Relaxed structures: W2Se3Te

The amount of Sb in W2Se3Te was varied, by putting it in place of one Te atom (site 2 of 2) in cells of 36 and 24 atoms. In each cell the atoms and the lattice relaxed.

W2Se3Te (P3m1), relaxed in vdW-DF-cx (SIESTA):
{"group": "P3m1", "cell": {"a": 3.366, "c": 26.453}, "sites": [["Se", "1b", "1/3", "2/3", 0.3062], ["Se", "1b", "1/3", "2/3", 0.4334], ["Se", "1b", "1/3", "2/3", 0.9466], ["Se", "1c", "2/3", "1/3", 0.0625], ["Se", "1c", "2/3", "1/3", 0.1897], ["Se", "1c", "2/3", "1/3", 0.6901], ["Te", "1b", "1/3", "2/3", 0.8108], ["Te", "1c", "2/3", "1/3", 0.5543], ["W", "1b", "1/3", "2/3", 0.1262], ["W", "1b", "1/3", "2/3", 0.6269], ["W", "1c", "2/3", "1/3", 0.3698], ["W", "1c", "2/3", "1/3", 0.8835]]}

Sb substituting for Te (site 2 of 2) in W2Se3Te (P3m1), 16.7% Sb, relaxed in r2SCAN+rVV10 (VASP):
{"group": "P31m", "cell": {"a": 5.812, "c": 26.885}, "sites": [["Sb", "1a", 0, 0, 0.5536], ["Se", "1a", 0, 0, 0.0641], ["Se", "1a", 0, 0, 0.1868], ["Se", "1a", 0, 0, 0.69], ["Se", "2b", "1/3", "2/3", 0.0641], ["Se", "2b", "1/3", "2/3", 0.1868], ["Se", "2b", "1/3", "2/3", 0.689], ["Se", "3c", 0, 0.6664, 0.4299], ["Se", "3c", 0, 0.6667, 0.9451], ["Se", "3c", 0, 0.6669, 0.3071], ["Te", "2b", "1/3", "2/3", 0.5583], ["Te", "3c", 0, 0.6666, 0.8139], ["W", "1a", 0, 0, 0.3686], ["W", "1a", 0, 0, 0.8843], ["W", "2b", "1/3", "2/3", 0.3684], ["W", "2b", "1/3", "2/3", 0.8843], ["W", "3c", 0, 0.6667, 0.1255], ["W", "3c", 0, 0.6713, 0.6287]]}

Sb substituting for Te (site 2 of 2) in W2Se3Te (P3m1), 16.7% Sb, relaxed in rev-vdW-DF2 (VASP):
{"group": "P31m", "cell": {"a": 5.798, "c": 26.756}, "sites": [["Sb", "1a", 0, 0, 0.552], ["Se", "1a", 0, 0, 0.0631], ["Se", "1a", 0, 0, 0.188], ["Se", "1a", 0, 0, 0.6909], ["Se", "2b", "1/3", "2/3", 0.0631], ["Se", "2b", "1/3", "2/3", 0.188], ["Se", "2b", "1/3", "2/3", 0.6904], ["Se", "3c", 0, 0.6664, 0.4313], ["Se", "3c", 0, 0.6667, 0.946], ["Se", "3c", 0, 0.6669, 0.3063], ["Te", "2b", "1/3", "2/3", 0.5567], ["Te", "3c", 0, 0.6666, 0.8126], ["W", "1a", 0, 0, 0.3689], ["W", "1a", 0, 0, 0.8841], ["W", "2b", "1/3", "2/3", 0.3687], ["W", "2b", "1/3", "2/3", 0.8841], ["W", "3c", 0, 0.6667, 0.1255], ["W", "3c", 0, 0.6698, 0.6286]]}

Sb substituting for Te (site 2 of 2) in W2Se3Te (P3m1), 16.7% Sb, relaxed in vdW-DF-cx (SIESTA):
{"group": "P31m", "cell": {"a": 5.81, "c": 26.533}, "sites": [["Sb", "1a", 0, 0, 0.551], ["Se", "1a", 0, 0, 0.0618], ["Se", "1a", 0, 0, 0.1889], ["Se", "1a", 0, 0, 0.6922], ["Se", "2b", "1/3", "2/3", 0.0618], ["Se", "2b", "1/3", "2/3", 0.1889], ["Se", "2b", "1/3", "2/3", 0.6915], ["Se", "3c", 0, 0.6665, 0.4326], ["Se", "3c", 0, 0.6667, 0.947], ["Se", "3c", 0, 0.6669, 0.3054], ["Te", "2b", "1/3", "2/3", 0.5556], ["Te", "3c", 0, 0.6666, 0.8113], ["W", "1a", 0, 0, 0.3691], ["W", "1a", 0, 0, 0.884], ["W", "2b", "1/3", "2/3", 0.3689], ["W", "2b", "1/3", "2/3", 0.884], ["W", "3c", 0, 0.6667, 0.1254], ["W", "3c", 0, 0.6703, 0.6287]]}
